Relaxed structures: CSi2

Films of CSi2 were cut with (100) or (110) faces. Each has the bulk's composition, and bare surfaces. The in-plane lattice was held at the bulk's, and all atoms relaxed.

The (100) surface of CSi2 (Imma), 7.7 Å film, relaxed in PBEsol (VASP):
36
Lattice="11.6447 0 0 0 4.8351 0 0 0 19.4524" pbc="T T F"
Si 7.081 0.287 6.488
Si 10.387 0.287 6.488
Si 1.258 4.548 6.488
Si 4.564 4.548 6.488
C 2.911 0.54 6.654
C 8.734 4.296 6.654
Si 7.053 2.288 7.633
Si 10.414 2.288 7.633
Si 1.23 2.547 7.633
Si 4.592 2.547 7.633
C 2.911 1.561 7.768
C 8.734 3.274 7.768
Si 7.031 0.205 9.04
Si 10.437 0.205 9.04
Si 1.208 4.63 9.04
Si 4.614 4.63 9.04
C 2.911 0.78 9.109
C 8.734 4.055 9.109
C 2.911 1.637 10.343
C 8.734 3.198 10.343
Si 7.031 2.213 10.412
Si 10.437 2.213 10.412
Si 1.208 2.623 10.412
Si 4.614 2.623 10.412
C 2.911 0.856 11.685
C 8.734 3.979 11.685
Si 7.053 0.13 11.819
Si 10.414 0.13 11.819
Si 1.23 4.705 11.819
Si 4.592 4.705 11.819
C 2.911 1.878 12.798
C 8.734 2.957 12.798
Si 7.081 2.13 12.964
Si 10.387 2.13 12.964
Si 1.258 2.705 12.964
Si 4.564 2.705 12.964

The (110) surface of CSi2 (Imma), 11.3 Å film, relaxed in PBEsol (VASP):
27
Lattice="4.8351 0 0 -2.4176 5.9637 0 0 0 23.8206" pbc="T T F"
Si 2.302 4.791 6.42
C 2.945 3.196 7.12
Si 2.091 1.589 7.249
Si 0.135 5.144 7.334
C -0.813 3.569 8.1
Si 0.174 1.932 8.494
Si 2.171 5.492 8.818
C -1.566 3.976 9.408
Si 2.331 2.264 9.745
Si 0.312 5.875 10.289
C -0.709 4.265 10.639
Si 0.209 2.548 10.971
Si 4.728 0.222 11.625
C -1.549 4.513 11.91
Si 2.311 2.841 12.195
Si 2.626 0.514 12.85
C -0.709 4.761 13.181
Si 0.312 3.151 13.532
Si -0.086 0.798 14.075
C -1.566 5.051 14.413
Si 2.171 3.534 15.003
Si 2.591 1.131 15.327
C -0.813 5.457 15.72
Si 0.135 3.882 16.487
Si -0.327 1.474 16.571
C -1.89 5.83 16.7
Si 2.302 4.235 17.401
